Tb4Ni13C4 (Cmmm)

The starting structure is Materials Project mp-1191040.

Method
VASP relaxed the atoms and the lattice in PBE, with PBE PAW potentials (C, Ni_pv, Tb_3), a 520 eV cutoff, Gaussian smearing of 0.1 eV and 3×3×7 k-points along the computed cell's own vectors. The spins are collinear and spin–orbit coupling is left out, so no moment has an orbital part. An atom's moment is the part within a sphere round it, so the atoms' moments needn't add up to the cell's.

Computing times, on virtual CPUs of a shared Intel Xeon server
Method | k-points | Work | Runs | Total CPU time
PBE (VASP) | 3×3×7 | 1 cell of 21 atoms, relaxed | 4 | 3.9 h
A total includes any relaxation, mostly from another method's geometry, and further runs for band edges, spin states, other properties or references, whose cells and meshes can differ.

The 4f electrons of Tb are frozen in the core, as in Tb³⁺, so no computed moment includes theirs. By Hund's rules the free ion has 9 μB, from spin and orbit together, and a crystal's field can lower that. The PBE formation energy is against the pure elements, each relaxed by the same method, and has no fitted corrections. In a test on known compounds, such values lay typically 0.05 eV per atom from measured enthalpies, and over 0.18 in one case of ten. It doesn't show whether the crystal is stable against other compounds.

Structure
The crystal is orthorhombic, Cmmm (No. 65), with a = 11.733 Å, b = 11.987 Å, c = 3.864 Å. These and the sites are of the conventional cell, and the computed one has 21 atoms.

Element | Site | Position | Spin moment in PBE, without the 4f electrons of Tb (μB)
C | 4i | 0, 0.4432, 0 | 0.00
C | 4e | 1/4, 1/4, 0 | 0.00
Ni | 4f | 1/4, 1/4, 1/2 | 0.00
Ni | 2a | 0, 0, 0 | 0.00
Ni | 8p | 0.1078, 0.3235, 0 | 0.00
Ni | 8p | 0.1822, 0.1085, 0 | 0.00
Ni | 4h | 0.1221, 0, 1/2 | 0.00
Tb | 4j | 0, 0.1886, 1/2 | 0.00
Tb | 4h | 0.3476, 0, 1/2 | 0.00

Results
Property | Method and value
Net spin moment of the 21-atom cell, without the 4f electrons of Tb | PBE gives 0.00 μB
Formation energy | PBE gives −0.343 eV/atom
Volume | PBE gives 12.94 Å³ per atom

In PBE the state given has no atom with a moment of 0.1 μB or more, and no gap or one of under 0.1 eV. Its spins started with sizes of 1.5 μB on Ni. The crystal was first relaxed from a start with parallel spins, and two other patterns of signs were then tried at that geometry. Both ended with much the same moments as the first. An order that wasn't tried may lie lower. The relaxation kept the symmetry of the atoms and their starting spins. Any distortions of under 0.02 Å were then averaged out.